Relaxed structures: SrSn2Te3

In SrSn2Te3, every Sn atom was replaced by Ge or Pb. Each began in the structure of SrSn2Te3, and the atoms and the lattice relaxed within its symmetry.

SrSn2Te3 (P-3m1), relaxed in HSE06 (our DFT code):
{"group": "P-3m1", "cell": {"a": 4.582, "c": 11.304}, "sites": [["Sn", "2d", "1/3", "2/3", 0.3402], ["Sr", "1a", 0, 0, 0], ["Te", "1b", 0, 0, 0.5], ["Te", "2d", "1/3", "2/3", 0.8218]]}

SrSn2Te3 (P-3m1), relaxed in PBEsol (GPAW):
{"group": "P-3m1", "cell": {"a": 4.519, "c": 11.189}, "sites": [["Sn", "2d", "1/3", "2/3", 0.3407], ["Sr", "1a", 0, 0, 0], ["Te", "1b", 0, 0, 0.5], ["Te", "2d", "1/3", "2/3", 0.821]]}

SrSn2Te3 (P-3m1), relaxed in rVV10+SOC (our DFT code):
{"group": "P-3m1", "cell": {"a": 4.638, "c": 11.421}, "sites": [["Sn", "2d", "1/3", "2/3", 0.3386], ["Sr", "1a", 0, 0, 0], ["Te", "1b", 0, 0, 0.5], ["Te", "2d", "1/3", "2/3", 0.8255]]}

SrSn2Te3 (P-3m1), relaxed in r2SCAN+rVV10 (our DFT code):
{"group": "P-3m1", "cell": {"a": 4.562, "c": 11.265}, "sites": [["Sn", "2d", "1/3", "2/3", 0.3404], ["Sr", "1a", 0, 0, 0], ["Te", "1b", 0, 0, 0.5], ["Te", "2d", "1/3", "2/3", 0.8221]]}

SrSn2Te3 (P-3m1), relaxed in OFR2 (VASP):
{"group": "P-3m1", "cell": {"a": 4.533, "c": 11.197}, "sites": [["Sn", "2d", "1/3", "2/3", 0.3405], ["Sr", "1a", 0, 0, 0], ["Te", "1b", 0, 0, 0.5], ["Te", "2d", "1/3", "2/3", 0.8217]]}

SrSn2Te3 (P-3m1), relaxed in HSE12 (our DFT code):
{"group": "P-3m1", "cell": {"a": 4.58, "c": 11.294}, "sites": [["Sn", "2d", "1/3", "2/3", 0.3401], ["Sr", "1a", 0, 0, 0], ["Te", "1b", 0, 0, 0.5], ["Te", "2d", "1/3", "2/3", 0.822]]}

SrSn2Te3 (P-3m1), relaxed in LDA (SIESTA):
{"group": "P-3m1", "cell": {"a": 4.506, "c": 11.138}, "sites": [["Sn", "2d", "1/3", "2/3", 0.3395], ["Sr", "1a", 0, 0, 0], ["Te", "1b", 0, 0, 0.5], ["Te", "2d", "1/3", "2/3", 0.8239]]}

SrGe2Te3 (P-3m1), relaxed in PBEsol (GPAW):
{"group": "P-3m1", "cell": {"a": 4.314, "c": 10.833}, "sites": [["Ge", "2d", "1/3", "2/3", 0.3478], ["Sr", "1a", 0, 0, 0], ["Te", "1b", 0, 0, 0.5], ["Te", "2d", "1/3", "2/3", 0.8048]]}

SrGe2Te3 (P-3m1), relaxed in rVV10+SOC (our DFT code):
{"group": "P-3m1", "cell": {"a": 4.453, "c": 11.05}, "sites": [["Ge", "2d", "1/3", "2/3", 0.345], ["Sr", "1a", 0, 0, 0], ["Te", "1b", 0, 0, 0.5], ["Te", "2d", "1/3", "2/3", 0.8107]]}

SrGe2Te3 (P-3m1), relaxed in r2SCAN+rVV10 (our DFT code):
{"group": "P-3m1", "cell": {"a": 4.359, "c": 10.898}, "sites": [["Ge", "2d", "1/3", "2/3", 0.3474], ["Sr", "1a", 0, 0, 0], ["Te", "1b", 0, 0, 0.5], ["Te", "2d", "1/3", "2/3", 0.8065]]}

SrGe2Te3 (P-3m1), relaxed in OFR2 (VASP):
{"group": "P-3m1", "cell": {"a": 4.33, "c": 10.836}, "sites": [["Ge", "2d", "1/3", "2/3", 0.3479], ["Sr", "1a", 0, 0, 0], ["Te", "1b", 0, 0, 0.5], ["Te", "2d", "1/3", "2/3", 0.8059]]}

SrGe2Te3 (P-3m1), relaxed in HSE12 (our DFT code):
{"group": "P-3m1", "cell": {"a": 4.376, "c": 10.905}, "sites": [["Ge", "2d", "1/3", "2/3", 0.3467], ["Sr", "1a", 0, 0, 0], ["Te", "1b", 0, 0, 0.5], ["Te", "2d", "1/3", "2/3", 0.8064]]}

SrPb2Te3 (P-3m1), relaxed in PBEsol (GPAW):
{"group": "P-3m1", "cell": {"a": 4.594, "c": 11.293}, "sites": [["Pb", "2d", "1/3", "2/3", 0.3372], ["Sr", "1a", 0, 0, 0], ["Te", "1b", 0, 0, 0.5], ["Te", "2d", "1/3", "2/3", 0.8271]]}

SrPb2Te3 (P-3m1), relaxed in rVV10+SOC (our DFT code):
{"group": "P-3m1", "cell": {"a": 4.698, "c": 11.523}, "sites": [["Pb", "2d", "1/3", "2/3", 0.336], ["Sr", "1a", 0, 0, 0], ["Te", "1b", 0, 0, 0.5], ["Te", "2d", "1/3", "2/3", 0.8306]]}

SrPb2Te3 (P-3m1), relaxed in r2SCAN+rVV10 (our DFT code):
{"group": "P-3m1", "cell": {"a": 4.635, "c": 11.385}, "sites": [["Pb", "2d", "1/3", "2/3", 0.3368], ["Sr", "1a", 0, 0, 0], ["Te", "1b", 0, 0, 0.5], ["Te", "2d", "1/3", "2/3", 0.8281]]}

SrPb2Te3 (P-3m1), relaxed in OFR2 (VASP):
{"group": "P-3m1", "cell": {"a": 4.606, "c": 11.317}, "sites": [["Pb", "2d", "1/3", "2/3", 0.3368], ["Sr", "1a", 0, 0, 0], ["Te", "1b", 0, 0, 0.5], ["Te", "2d", "1/3", "2/3", 0.8278]]}

SrPb2Te3 (P-3m1), relaxed in HSE12 (our DFT code):
{"group": "P-3m1", "cell": {"a": 4.651, "c": 11.424}, "sites": [["Pb", "2d", "1/3", "2/3", 0.3367], ["Sr", "1a", 0, 0, 0], ["Te", "1b", 0, 0, 0.5], ["Te", "2d", "1/3", "2/3", 0.8277]]}

SrPb2Te3 (P-3m1), relaxed in LDA (SIESTA):
{"group": "P-3m1", "cell": {"a": 4.572, "c": 11.229}, "sites": [["Pb", "2d", "1/3", "2/3", 0.3364], ["Sr", "1a", 0, 0, 0], ["Te", "1b", 0, 0, 0.5], ["Te", "2d", "1/3", "2/3", 0.8293]]}

SrPb2Te3 (P-3m1), held on the lattice of SrSn2Te3, relaxed in HSE06 (our DFT code):
{"group": "P-3m1", "cell": {"a": 4.581, "c": 11.304}, "sites": [["Pb", "2d", "1/3", "2/3", 0.3366], ["Sr", "1a", 0, 0, 0], ["Te", "1b", 0, 0, 0.5], ["Te", "2d", "1/3", "2/3", 0.8281]]}

SrPb2Te3 (P-3m1), held on the lattice of SrSn2Te3, relaxed in PBEsol (GPAW):
{"group": "P-3m1", "cell": {"a": 4.519, "c": 11.19}, "sites": [["Pb", "2d", "1/3", "2/3", 0.337], ["Sr", "1a", 0, 0, 0], ["Te", "1b", 0, 0, 0.5], ["Te", "2d", "1/3", "2/3", 0.8275]]}

SrPb2Te3 (P-3m1), held on the lattice of SrSn2Te3, relaxed in r2SCAN (our DFT code):
{"group": "P-3m1", "cell": {"a": 4.592, "c": 11.323}, "sites": [["Pb", "2d", "1/3", "2/3", 0.3366], ["Sr", "1a", 0, 0, 0], ["Te", "1b", 0, 0, 0.5], ["Te", "2d", "1/3", "2/3", 0.8285]]}

SrPb2Te3 (P-3m1), held on the lattice of SrSn2Te3, relaxed in rVV10+SOC (our DFT code):
{"group": "P-3m1", "cell": {"a": 4.639, "c": 11.418}, "sites": [["Pb", "2d", "1/3", "2/3", 0.3359], ["Sr", "1a", 0, 0, 0], ["Te", "1b", 0, 0, 0.5], ["Te", "2d", "1/3", "2/3", 0.8307]]}

SrPb2Te3 (P-3m1), held on the lattice of SrSn2Te3, relaxed in r2SCAN+rVV10 (our DFT code):
{"group": "P-3m1", "cell": {"a": 4.562, "c": 11.264}, "sites": [["Pb", "2d", "1/3", "2/3", 0.3367], ["Sr", "1a", 0, 0, 0], ["Te", "1b", 0, 0, 0.5], ["Te", "2d", "1/3", "2/3", 0.8284]]}

SrPb2Te3 (P-3m1), held on the lattice of SrSn2Te3, relaxed in OFR2 (VASP):
{"group": "P-3m1", "cell": {"a": 4.533, "c": 11.199}, "sites": [["Pb", "2d", "1/3", "2/3", 0.3367], ["Sr", "1a", 0, 0, 0], ["Te", "1b", 0, 0, 0.5], ["Te", "2d", "1/3", "2/3", 0.8282]]}

SrPb2Te3 (P-3m1), held on the lattice of SrSn2Te3, relaxed in HSE12 (our DFT code):
{"group": "P-3m1", "cell": {"a": 4.579, "c": 11.295}, "sites": [["Pb", "2d", "1/3", "2/3", 0.3366], ["Sr", "1a", 0, 0, 0], ["Te", "1b", 0, 0, 0.5], ["Te", "2d", "1/3", "2/3", 0.8281]]}
